Computed properties of VPt5 (Cmmm)

VPt5 was built from TiIr5 (Cmmm) by replacing Ir by Ru, then replacing Ru by Pt, then replacing Ti by V.

How was it computed?
Structure relaxed by r2SCAN in our DFT code. Relaxed separately: the hybrid HSEsol (our DFT code), PBEsol (our DFT code) and the machine-learned potential SevenNet-0.

Computing times, on virtual CPUs of a shared AMD EPYC server
Method | k-points | One run
r2SCAN (our DFT code) | 10×10×9 | 2.2 min on 1 CPU
PBEsol (our DFT code) | 10×10×9 | 92 s on 1 CPU
MS-B86bl (VASP) | 10×10×9 | not given
r2SCAN (our DFT code, second run) | 10×10×9 | 88 s on 1 CPU
HSEsol (our DFT code) | 8×8×7 | 83 s on 12 CPUs
SevenNet-0 | n/a | under 1 s on 1 CPU
PBEsol+DMFT (w2dynamics) | 10×10×10 | not given
One run is the wall time to compute the 6-atom cell from scratch, at fixed geometry with those k-points, plus any analysis of its bands, orbitals and charges, which differs between methods. DMFT's k-points and times are for primitive cells, which can have fewer atoms, and one run covers its bands and all the iterations of its loop.

r2SCAN tends to overstate a metal's moments. HSEsol tends to make a metal's bands too wide and its moments too large, so a GGA is often nearer to measurement. HSEsol is HSE06's screened hybrid on PBEsol in place of PBE. The density of states is a broadened average over interpolated bands, and can be 20% or more from the value at the Fermi level itself. The spins were started parallel, and another order may lie lower.

Where are the atoms?
The crystal is orthorhombic (Cmmm). Its primitive cell in POSCAR format:
VPt5
1.0
1.9315 -5.9033 0
1.9315 5.9033 0
0 0 3.9282
V Pt
1 5
Direct
0 0 0
0.5 0.5 0.5
0.6587 0.3413 0
0.3413 0.6587 0
0.8355 0.1645 0.5
0.1645 0.8355 0.5

What is known of its stability?
At 0 K, r2SCAN finds no imaginary vibration at the zone centre.

What does the calculation predict?
Property | r2SCAN | HSEsol | PBEsol | SevenNet-0
Formation energy (eV/atom) | −0.390 | n/a | −0.358 | −0.343
Spin moment per atom (μB) | 0.21 | 0.18 | 0.09 | n/a
Volume per atom (Å³) | 14.93 | 14.61 | 14.61 | 15.29
Bulk modulus (GPa) | n/a | n/a | 280 | 228
Density of states at E_F (states/eV per atom) | 1.05 | 0.59 | 1.13 | n/a
Shear modulus (GPa) | n/a | n/a | 107 | 48
Debye temperature from elasticity (K) | n/a | n/a | 321 | 219
Highest phonon at Γ (cm⁻¹) | 220 | n/a | 220 | 177

It has no band gap in r2SCAN, and the states at the Fermi level are mainly Pt d and V d. It has none in HSEsol either. Dynamical mean-field theory (PBEsol+DMFT in w2dynamics; U = 4.9 eV and J = 0.64 eV on V d) describes the paramagnet at 600 K. Such results depend on U and J. The paramagnet is a Fermi liquid. It has a mass enhancement of 1.3 and unscreened d moments of up to 0.8 μB.